Relaxed structures: PbPTe3

Sheets with different numbers of (0001) layers were taken from layered PbPTe3, stacked as in the bulk. Indices refer to the conventional cell of the ordered crystal (R-3). Each sheet stands free in vacuum, and its atoms and in-plane lattice relaxed.

PbPTe3 (R-3), relaxed in rev-vdW-DF2 (Quantum ESPRESSO):
{"group": "R-3", "cell": {"a": 7.538, "c": 20.044}, "sites": [["P", "6c", 0, 0, 0.4432], ["Pb", "6c", 0, 0, 0.1799], ["Te", "18f", 0.0023, 0.3726, 0.2653]]}

PbPTe3 (R-3), relaxed in LDA (CP2K):
{"group": "R-3", "cell": {"a": 7.386, "c": 19.602}, "sites": [["P", "6c", 0, 0, 0.443], ["Pb", "6c", 0, 0, 0.1762], ["Te", "18f", 0.0023, 0.3644, 0.2661]]}

A sheet of PbPTe3 (R-3), 1 layer, relaxed in r2SCAN+rVV10 (VASP):
10
Lattice="7.4131 0 0 -3.7065 6.4199 0 0 0 16.9397" pbc="T T F"
Te 5.306 0.416 6.597
Te 1.413 1.617 6.597
Te 4.4 4.387 6.597
P 3.707 2.14 7.337
Pb 0 4.28 7.947
Pb 0 0 8.992
P 3.707 2.14 9.603
Te -1.413 2.663 10.342
Te 2.107 3.864 10.342
Te -0.693 6.312 10.342

A sheet of PbPTe3 (R-3), 1 layer, relaxed in rev-vdW-DF2 (Quantum ESPRESSO):
10
Lattice="7.3951 0 0 -3.6976 6.4044 0 0 0 16.9397" pbc="T T F"
Te 5.371 0.4 6.596
Te 1.358 1.553 6.596
Te 4.363 4.452 6.596
P 3.698 2.135 7.326
Pb 0 4.27 7.888
Pb 0 0 9.052
P 3.698 2.135 9.614
Te -1.358 2.717 10.344
Te 2.024 3.87 10.344
Te -0.666 6.222 10.344

A sheet of PbPTe3 (R-3), 1 layer, relaxed in LDA (CP2K):
10
Lattice="7.2573 0 0 -3.6287 6.285 0 0 0 16.9397" pbc="T T F"
Te 5.255 0.358 6.622
Te 1.311 1.555 6.622
Te 4.32 4.372 6.622
P 3.629 2.095 7.345
Pb 0 4.19 7.945
Pb 0 0 8.995
P 3.629 2.095 9.594
Te -1.311 2.635 10.317
Te 2.002 3.832 10.317
Te -0.691 6.103 10.317

A sheet of PbPTe3 (R-3), 2 layers, relaxed in r2SCAN+rVV10 (VASP):
20
Lattice="7.4243 0 0 -3.7121 6.4296 0 0 0 23.6426" pbc="T T F"
Te 5.296 0.397 6.366
Te 1.409 1.645 6.366
Te 4.432 4.387 6.366
P 3.712 2.143 7.082
Pb 0 4.286 7.761
Pb 0 0 8.766
P 3.712 2.143 9.349
Te -1.429 2.612 10.136
Te 2.165 3.886 10.136
Te -0.736 6.362 10.136
Te 0.736 2.211 13.507
Te -2.165 4.687 13.507
Te 1.429 5.961 13.507
P 0 0 14.294
Pb 3.712 2.143 14.876
Pb 0 4.286 15.882
P 0 0 16.56
Te 2.304 0.498 17.276
Te 5.841 1.746 17.276
Te 2.992 4.185 17.276

A sheet of PbPTe3 (R-3), 2 layers, relaxed in rev-vdW-DF2 (Quantum ESPRESSO):
20
Lattice="7.4018 0 0 -3.7009 6.4102 0 0 0 23.6426" pbc="T T F"
Te 5.36 0.379 6.349
Te 1.349 1.579 6.349
Te 4.394 4.453 6.349
P 3.701 2.137 7.048
Pb 0 4.273 7.695
Pb 0 0 8.818
P 3.701 2.137 9.338
Te -1.383 2.664 10.132
Te 2.085 3.881 10.132
Te -0.703 6.276 10.132
Te 0.703 2.271 13.511
Te -2.085 4.666 13.511
Te 1.383 5.883 13.511
P 0 0 14.305
Pb 3.701 2.137 14.824
Pb 0 4.273 15.947
P 0 0 16.595
Te 2.352 0.558 17.293
Te 5.742 1.758 17.293
Te 3.008 4.094 17.293

A sheet of PbPTe3 (R-3), 2 layers, relaxed in LDA (CP2K):
20
Lattice="7.2642 0 0 -3.6321 6.291 0 0 0 23.6426" pbc="T T F"
Te 5.235 0.328 6.472
Te 1.299 1.593 6.472
Te 4.362 4.37 6.472
P 3.632 2.097 7.159
Pb 0 4.194 7.869
Pb 0 0 8.851
P 3.632 2.097 9.411
Te -1.337 2.563 10.214
Te 2.081 3.851 10.214
Te -0.744 6.168 10.214
Te 0.744 2.22 13.429
Te -2.081 4.537 13.429
Te 1.337 5.825 13.429
P 0 0 14.231
Pb 3.632 2.097 14.792
Pb 0 4.194 15.774
P 0 0 16.483
Te 2.334 0.504 17.171
Te 5.661 1.769 17.171
Te 2.902 4.018 17.171
